Relaxed structures: GeIn2Te4

One point defect at a time was put into a sheet of GeIn2Te4: In-on-Ge antisite; Te vacancy (6-fold site); Te-on-In antisite. The perfect cell has 28 atoms. Its lattice was held, and the atoms relaxed.

A neutral In-on-Ge antisite in a sheet of GeIn2Te4, 28-atom cell, relaxed in r2SCAN (VASP) (doubtful: the cell's symmetry or starting geometry may have kept it from a lower structure):
28
Lattice="8.5062 0 0 -4.2531 7.3666 0 0 0 23.3492" pbc="T T F"
Te -2.115 3.69 6.441
Te 2.115 3.69 6.441
Te 0 7.354 6.441
Te 0 0 6.486
In 0 2.468 7.944
In 4.253 2.456 7.874
In -2.116 6.133 7.944
In 2.116 6.133 7.944
Te 2.157 1.245 9.973
Te 6.349 1.245 9.973
Te 0 4.911 9.995
Te 4.253 4.876 9.973
In 0 0 11.675
Ge 4.253 0 11.675
Ge -2.127 3.683 11.675
Ge 2.127 3.683 11.675
Te 0 2.491 13.376
Te 4.253 2.456 13.354
Te -2.096 6.121 13.376
Te 2.096 6.121 13.376
In 2.137 1.234 15.405
In 6.369 1.234 15.405
In 4.253 4.899 15.405
In 0 4.911 15.475
Te 0 0 16.863
Te 4.253 0.013 16.909
Te 2.138 3.677 16.909
Te 6.369 3.677 16.909

A neutral In-on-Ge antisite in a sheet of GeIn2Te4, 28-atom cell, relaxed in PBEsol (GPAW) (doubtful: the cell's symmetry or starting geometry may have kept it from a lower structure):
28
Lattice="8.387 0 0 -4.1935 7.2633 0 0 0 23.3492" pbc="T T F"
Te 0 0 6.533
Te -2.082 3.64 6.487
Te 2.082 3.64 6.487
Te 0 7.247 6.487
In 4.193 2.421 7.926
In 0 2.432 8.004
In -2.087 6.047 8.004
In 2.087 6.047 8.004
Te 2.134 1.232 9.993
Te 6.253 1.232 9.993
Te 0 4.842 10.023
Te 4.193 4.799 9.993
In 0 0 11.675
Ge 4.193 0 11.675
Ge -2.097 3.632 11.675
Ge 2.097 3.632 11.675
Te 4.193 2.421 13.327
Te 0 2.464 13.356
Te -2.059 6.031 13.356
Te 2.059 6.031 13.356
In 2.106 1.216 15.345
In 6.281 1.216 15.345
In 4.193 4.831 15.345
In 0 4.842 15.423
Te 0 0 16.816
Te 4.193 0.017 16.862
Te 2.111 3.623 16.862
Te 6.276 3.623 16.862

A neutral Te vacancy (6-fold site) in a sheet of GeIn2Te4, 28-atom cell, relaxed in r2SCAN (VASP) (doubtful: the cell's symmetry or starting geometry may have kept it from a lower structure):
27
Lattice="8.5062 0 0 -4.2531 7.3666 0 0 0 23.3492" pbc="T T F"
Te 4.253 0 6.195
Te 2.131 3.686 6.523
Te 6.375 3.686 6.523
Te 4.253 7.362 6.523
In 4.253 2.314 7.861
In -2.004 6.21 7.861
In 2.004 6.21 7.861
In 0 2.456 8.008
Te 2.144 1.218 9.998
Te 6.362 1.218 9.998
Te 0 4.931 9.998
Te 4.253 4.911 10.201
Ge 2.195 3.723 11.639
Ge 6.312 3.723 11.639
Ge 4.253 7.288 11.639
Ge 4.253 0 11.679
Te 4.253 2.41 13.407
Te -2.087 6.161 13.407
Te 2.087 6.161 13.407
In 4.253 4.911 15.356
In 2.279 1.14 15.45
In 6.227 1.14 15.45
In 0 5.087 15.45
Te 0 0.044 16.785
Te -2.088 3.661 16.785
Te 2.088 3.661 16.785
Te 4.253 0 17.149

A neutral Te vacancy (6-fold site) in a sheet of GeIn2Te4, 28-atom cell, relaxed in PBEsol (GPAW) (doubtful: the cell's symmetry or starting geometry may have kept it from a lower structure):
27
Lattice="8.387 0 0 -4.1935 7.2633 0 0 0 23.3492" pbc="T T F"
Te 4.193 0 6.288
Te 2.103 3.635 6.572
Te 6.284 3.635 6.572
Te 4.193 7.256 6.572
In 4.193 2.298 7.946
In -1.99 6.114 7.946
In 1.99 6.114 7.946
In 0 2.421 8.052
Te 2.105 1.206 10.037
Te 6.282 1.206 10.037
Te 0 4.852 10.037
Te 4.193 4.842 10.162
Ge 2.157 3.667 11.639
Ge 6.23 3.667 11.639
Ge 4.193 7.193 11.639
Ge 4.193 0 11.677
Te 4.193 2.385 13.366
Te -2.066 6.071 13.366
Te 2.066 6.071 13.366
In 4.193 4.842 15.308
In 2.245 1.125 15.377
In 6.142 1.125 15.377
In 0 5.014 15.377
Te 0 0.049 16.732
Te -2.054 3.607 16.732
Te 2.054 3.607 16.732
Te 4.193 0 17.085

A neutral Te-on-In antisite in a sheet of GeIn2Te4, 28-atom cell, relaxed in r2SCAN (VASP) (doubtful: the cell's symmetry or starting geometry may have kept it from a lower structure):
28
Lattice="8.5062 0 0 -4.2531 7.3666 0 0 0 23.3492" pbc="T T F"
Te 4.254 -0.001 6.491
Te 8.505 -0.001 6.491
Te -2.127 3.683 6.483
Te 2.127 3.685 6.491
In -0.002 2.457 7.963
In 4.255 2.457 7.963
In -2.127 6.136 7.963
In 2.127 6.139 7.962
Te 2.127 1.228 10.016
Te 6.38 1.227 10.012
Te 0.001 4.911 10.012
Te 4.252 4.911 10.012
Ge -2.127 3.683 11.644
Ge 0.004 0.002 11.657
Ge 4.25 0.002 11.657
Ge 2.127 3.679 11.657
Te -0.024 2.469 13.354
Te 4.277 2.469 13.354
Te -2.127 6.111 13.354
Te 2.127 6.139 13.395
In 6.38 1.252 15.31
In -0.021 4.899 15.31
In 4.274 4.899 15.31
Te 2.127 1.228 15.372
Te -2.127 3.683 16.86
Te 2.127 3.717 16.932
Te 0.029 7.35 16.932
Te 4.224 7.35 16.932

A neutral Te-on-In antisite in a sheet of GeIn2Te4, 28-atom cell, relaxed in PBEsol (GPAW) (doubtful: the cell's symmetry or starting geometry may have kept it from a lower structure):
28
Lattice="8.387 0 0 -4.1935 7.2633 0 0 0 23.3492" pbc="T T F"
Te -2.097 3.632 6.542
Te 2.097 3.635 6.534
Te 0.003 7.262 6.534
Te 4.191 7.262 6.534
In 0.004 2.419 8.022
In 4.189 2.419 8.022
In -2.097 6.058 8.022
In 2.097 6.053 8.018
Te 2.097 1.211 10.029
Te 6.29 1.21 10.036
Te 0.001 4.843 10.036
Te 4.193 4.843 10.036
Ge -2.097 3.632 11.634
Ge 0.001 0 11.663
Ge 4.193 0 11.663
Ge 2.097 3.631 11.663
Te -0.017 2.431 13.327
Te 4.21 2.431 13.327
Te -2.097 6.033 13.327
Te 2.097 6.053 13.352
Te 2.097 1.211 15.299
In 6.29 1.231 15.269
In -0.017 4.832 15.269
In 4.211 4.832 15.269
Te -2.097 3.632 16.816
Te 2.097 3.673 16.882
Te 0.036 7.243 16.882
Te 4.158 7.243 16.882
